Relaxed structures: Rb2PtCl6

One point defect at a time was put into Rb2PtCl6: Cl vacancy; Rb vacancy; Pt vacancy. The perfect cell has 36 atoms. Its lattice was held, and the atoms relaxed.

A neutral Cl vacancy in Rb2PtCl6 (Fm-3m), 36-atom cell, spin-polarized, relaxed in PBEsol (VASP):
{"group": "P4mm", "cell": {"a": 9.884, "c": 9.884}, "sites": [["Cl", "1a", 0, 0, 0.2373], ["Cl", "1a", 0, 0, 0.768], ["Cl", "1b", 0.5, 0.5, 0.2466], ["Cl", "2c", 0, 0.5, 0.2683], ["Cl", "2c", 0, 0.5, 0.7376], ["Cl", "4e", 0, 0.2346, 0.0031], ["Cl", "4e", 0, 0.2653, 0.5019], ["Cl", "4f", 0.2349, 0.5, 0.5039], ["Cl", "4f", 0.2671, 0.5, 0.9842], ["Pt", "1a", 0, 0, 0.0033], ["Pt", "1b", 0.5, 0.5, 0.9972], ["Pt", "2c", 0, 0.5, 0.5032], ["Rb", "4d", 0.244, 0.244, 0.7512], ["Rb", "4d", 0.2546, 0.2546, 0.2466]]}

A neutral Rb vacancy in Rb2PtCl6 (Fm-3m), 36-atom cell, spin-polarized, relaxed in PBEsol (VASP):
{"group": "P-43m", "cell": {"a": 9.884}, "sites": [["Cl", "12i", 0.0179, 0.253, 0.253], ["Cl", "12i", 0.2516, 0.2516, 0.4864], ["Pt", "4e", 0.2514, 0.2514, 0.2514], ["Rb", "1b", 0.5, 0.5, 0.5], ["Rb", "3c", 0, 0.5, 0.5], ["Rb", "3d", 0, 0, 0.5]]}

A neutral Pt vacancy in Rb2PtCl6 (Fm-3m), 36-atom cell, relaxed in PBEsol (VASP):
{"group": "P2/m", "cell": {"a": 9.884, "b": 9.884, "c": 9.884, "beta": 90.0}, "sites": [["Cl", "2i", 0, 0.2277, 0], ["Cl", "2j", 0.5, 0.2352, 0], ["Cl", "2k", 0, 0.2353, 0.5], ["Cl", "2l", 0.5, 0.2653, 0.5], ["Cl", "2m", 0.0065, 0, 0.2651], ["Cl", "2m", 0.2345, 0, 0.5089], ["Cl", "2m", 0.2651, 0, 0.0064], ["Cl", "2m", 0.4909, 0, 0.7655], ["Cl", "2n", 0.07, 0.5, 0.1985], ["Cl", "2n", 0.2097, 0.5, 0.0553], ["Cl", "2n", 0.2651, 0.5, 0.5046], ["Cl", "2n", 0.4988, 0.5, 0.7349], ["Pt", "1c", 0, 0, 0.5], ["Pt", "1d", 0.5, 0, 0], ["Pt", "1h", 0.5, 0.5, 0.5], ["Rb", "4o", 0.2328, 0.2341, 0.767], ["Rb", "4o", 0.2547, 0.2255, 0.2538]]}
